Relaxed structures: ZrSnS4

Superlattices of ZrSnS4 and ZrSnSe4 were built with (100) interfaces. Each has n planes of S and then n of Se, and n was varied. Indices refer to the conventional cell of the ordered crystal (P2/m). On the hexagonal axes of the simpler crystal in which Zr and Sn aren't told apart, (100) is of the type {0001}. Each stands free: its atoms and lattice relaxed, so the two kinds of layer share one in-plane lattice. The two pure crystals are given unstrained, in the same structure.

ZrSnSe2S2 (P2/m), 2 + 2 superlattice, relaxed in PBE+D3(BJ) (VASP):
{"group": "P2/m", "cell": {"a": 6.58, "b": 3.695, "c": 11.827, "beta": 91.35}, "sites": [["S", "2m", 0.3208, 0, 0.116], ["S", "2n", 0.1604, 0.5, 0.8769], ["Se", "2m", 0.3518, 0, 0.6252], ["Se", "2n", 0.1898, 0.5, 0.3786], ["Sn", "2m", 0.011, 0, 0.7437], ["Zr", "2n", 0.4997, 0.5, 0.7788]]}
